Relaxed structures: Co3Ag3Sb2

In Co3Ag3Sb2, every Co atom was replaced by Fe, Ni, Rh or Ir. Each began in the structure of Co3Ag3Sb2, and the atoms and the lattice relaxed within its symmetry.

Rh3Ag3Sb2 (P4mm), held on the lattice of Co3Ag3Sb2, relaxed in PBEsol:
{"group": "P4mm", "cell": {"a": 3.957, "c": 7.974}, "sites": [["Ag", "1b", 0.5, 0.5, 0.4985], ["Ag", "2c", 0, 0.5, 0.2465], ["Rh", "1b", 0.5, 0.5, 0.9929], ["Rh", "2c", 0, 0.5, 0.7518], ["Sb", "1a", 0, 0, 0.5329], ["Sb", "1a", 0, 0, 0.9791]]}
